Relaxed structures: CaAg4Bi2

In CaAg4Bi2, every Bi atom was replaced by As or Sb. Each began in the structure of CaAg4Bi2, and the atoms and the lattice relaxed within its symmetry.

CaAg4Sb2 (R-3m), held on the lattice of CaAg4Bi2, relaxed in PBE:
{"group": "R-3m", "cell": {"a": 4.858, "c": 24.481}, "sites": [["Ag", "6c", 0, 0, 0.1419], ["Ag", "6c", 0, 0, 0.4316], ["Ca", "3a", 0, 0, 0], ["Sb", "6c", 0, 0, 0.2589]]}
